Relaxed structures: SnWS3Se

In SnWS3Se, one Se atom in 4 was replaced by P or Br. All runs used one cell of 24 atoms, in which the atoms and the lattice relaxed.

P substituting for Se in SnWS3Se (P3m1), 1 in 4, relaxed in r2SCAN+D3(BJ) (VASP):
{"group": "P3m1", "cell": {"a": 6.818, "c": 12.236}, "sites": [["P", "1a", 0, 0, 0.3655], ["S", "1a", 0, 0, 0.1217], ["S", "1c", "2/3", "1/3", 0.6188], ["S", "1c", "2/3", "1/3", 0.8834], ["S", "3d", 0.166, 0.3321, 0.6186], ["S", "3d", 0.167, 0.3341, 0.8838], ["S", "3d", 0.5015, 0.0029, 0.1269], ["Se", "3d", 0.0008, 0.5004, 0.3788], ["Sn", "1a", 0, 0, 0.7522], ["Sn", "3d", 0.0003, 0.5002, 0.7512], ["W", "1c", "2/3", "1/3", 0.246], ["W", "3d", 0.164, 0.3281, 0.2448]]}

P substituting for Se in SnWS3Se (P3m1), 1 in 4, relaxed in PBE+D3(BJ) (VASP):
{"group": "P3m1", "cell": {"a": 6.806, "c": 11.857}, "sites": [["P", "1a", 0, 0, 0.3729], ["S", "1a", 0, 0, 0.1188], ["S", "1c", "2/3", "1/3", 0.6116], ["S", "1c", "2/3", "1/3", 0.8875], ["S", "3d", 0.1654, 0.3309, 0.6113], ["S", "3d", 0.1673, 0.3347, 0.8885], ["S", "3d", 0.5013, 0.0026, 0.1235], ["Se", "3d", 0.0011, 0.5006, 0.3848], ["Sn", "1a", 0, 0, 0.7519], ["Sn", "3d", 0.0006, 0.5003, 0.7498], ["W", "1c", "2/3", "1/3", 0.2466], ["W", "3d", 0.1642, 0.3283, 0.2456]]}

Br substituting for Se in SnWS3Se (P3m1), 1 in 4, spin-polarized, relaxed in r2SCAN+D3(BJ) (VASP):
{"group": "P3m1", "cell": {"a": 6.836, "c": 12.405}, "sites": [["Br", "1a", 0, 0, 0.38], ["S", "1a", 0, 0, 0.1292], ["S", "1c", "2/3", "1/3", 0.6209], ["S", "1c", "2/3", "1/3", 0.8832], ["S", "3d", 0.0031, 0.5016, 0.1241], ["S", "3d", 0.1666, 0.3331, 0.6209], ["S", "3d", 0.1667, 0.3334, 0.8829], ["Se", "3d", 0.5006, 0.0012, 0.3744], ["Sn", "1a", 0, 0, 0.7527], ["Sn", "3d", 0.5001, 0.0003, 0.7525], ["W", "1c", "2/3", "1/3", 0.2417], ["W", "3d", 0.1701, 0.3402, 0.2427]]}

Br substituting for Se in SnWS3Se (P3m1), 1 in 4, spin-polarized, relaxed in PBE+D3(BJ) (VASP):
{"group": "P3m1", "cell": {"a": 6.819, "c": 12.118}, "sites": [["Br", "1a", 0, 0, 0.3836], ["S", "1a", 0, 0, 0.1252], ["S", "1c", "2/3", "1/3", 0.6158], ["S", "1c", "2/3", "1/3", 0.8873], ["S", "3d", 0.0031, 0.5015, 0.1208], ["S", "3d", 0.1667, 0.3334, 0.6156], ["S", "3d", 0.1667, 0.3335, 0.8872], ["Se", "3d", 0.5006, 0.0012, 0.3793], ["Sn", "1a", 0, 0, 0.7523], ["Sn", "3d", 0.5, 0.0001, 0.7522], ["W", "1c", "2/3", "1/3", 0.2419], ["W", "3d", 0.1696, 0.3392, 0.2428]]}
